Relaxed structures: SnSTe

In SnSTe, every Sn atom was replaced by Mo, Ta or W. Each began in the structure of SnSTe, and the atoms and the lattice relaxed within its symmetry.

SnSTe (F-43m), relaxed in mBEEF (VASP):
{"group": "F-43m", "cell": {"a": 11.216}, "sites": [["S", "16e", 0.1128, 0.1128, 0.8872], ["Sn", "16e", 0.1188, 0.1188, 0.1188], ["Te", "16e", 0.1193, 0.1193, 0.3807]]}

SnSTe (F-43m), relaxed in HSE12 (our DFT code):
{"group": "F-43m", "cell": {"a": 11.152}, "sites": [["S", "16e", 0.1127, 0.1127, 0.8873], ["Sn", "16e", 0.1187, 0.1187, 0.1187], ["Te", "16e", 0.1192, 0.1192, 0.3808]]}

MoSTe (F-43m), relaxed in r2SCAN (our DFT code):
{"group": "F-43m", "cell": {"a": 10.298}, "sites": [["Mo", "16e", 0.1538, 0.1538, 0.3462], ["S", "16e", 0.1218, 0.1218, 0.1218], ["Te", "16e", 0.1197, 0.1197, 0.6197]]}

MoSTe (F-43m), relaxed in mBEEF (VASP):
{"group": "F-43m", "cell": {"a": 10.275}, "sites": [["Mo", "16e", 0.0956, 0.0956, 0.0956], ["S", "16e", 0.128, 0.128, 0.872], ["Te", "16e", 0.1329, 0.1329, 0.3671]]}

MoSTe (F-43m), relaxed in HSE06 (our DFT code):
{"group": "F-43m", "cell": {"a": 10.226}, "sites": [["Mo", "16e", 0.1546, 0.1546, 0.3454], ["S", "16e", 0.1212, 0.1212, 0.1212], ["Te", "16e", 0.1184, 0.1184, 0.6184]]}

MoSTe (F-43m), relaxed in HSE12 (our DFT code):
{"group": "F-43m", "cell": {"a": 10.215}, "sites": [["Mo", "16e", 0.095, 0.095, 0.095], ["S", "16e", 0.1289, 0.1289, 0.8711], ["Te", "16e", 0.132, 0.132, 0.368]]}

TaSTe (F-43m), relaxed in mBEEF (VASP):
{"group": "F-43m", "cell": {"a": 10.574}, "sites": [["S", "16e", 0.1246, 0.1246, 0.1246], ["Ta", "16e", 0.1518, 0.1518, 0.3482], ["Te", "16e", 0.1185, 0.1185, 0.6185]]}

TaSTe (F-43m), relaxed in HSE12 (our DFT code):
{"group": "F-43m", "cell": {"a": 10.544}, "sites": [["S", "16e", 0.1262, 0.1262, 0.8738], ["Ta", "16e", 0.0988, 0.0988, 0.0988], ["Te", "16e", 0.1289, 0.1289, 0.3711]]}

WSTe (F-43m), relaxed in HSE12 (our DFT code):
{"group": "F-43m", "cell": {"a": 10.217}, "sites": [["S", "16e", 0.1292, 0.1292, 0.8708], ["Te", "16e", 0.1303, 0.1303, 0.3697], ["W", "16e", 0.0967, 0.0967, 0.0967]]}

WSTe (F-43m), held on the lattice of SnSTe, relaxed in r2SCAN (our DFT code):
{"group": "F-43m", "cell": {"a": 11.208}, "sites": [["S", "16e", 0.117, 0.117, 0.883], ["Te", "16e", 0.1391, 0.1391, 0.3609], ["W", "16e", 0.092, 0.092, 0.092]]}

WSTe (F-43m), held on the lattice of SnSTe, relaxed in PBEsol (our DFT code):
{"group": "F-43m", "cell": {"a": 11.028}, "sites": [["S", "16e", 0.1185, 0.1185, 0.8815], ["Te", "16e", 0.1389, 0.1389, 0.3611], ["W", "16e", 0.0939, 0.0939, 0.0939]]}

WSTe (F-43m), held on the lattice of SnSTe, relaxed in mBEEF (VASP):
{"group": "F-43m", "cell": {"a": 11.216}, "sites": [["S", "16e", 0.1338, 0.1338, 0.1338], ["Te", "16e", 0.1081, 0.1081, 0.6081], ["W", "16e", 0.1591, 0.1591, 0.3409]]}

WSTe (F-43m), held on the lattice of SnSTe, relaxed in HSE06 (our DFT code):
{"group": "F-43m", "cell": {"a": 11.172}, "sites": [["S", "16e", 0.1173, 0.1173, 0.8827], ["Te", "16e", 0.1409, 0.1409, 0.3591], ["W", "16e", 0.0913, 0.0913, 0.0913]]}

WSTe (F-43m), held on the lattice of SnSTe, relaxed in HSE12 (our DFT code):
{"group": "F-43m", "cell": {"a": 11.152}, "sites": [["S", "16e", 0.1176, 0.1176, 0.8824], ["Te", "16e", 0.1411, 0.1411, 0.3589], ["W", "16e", 0.0908, 0.0908, 0.0908]]}
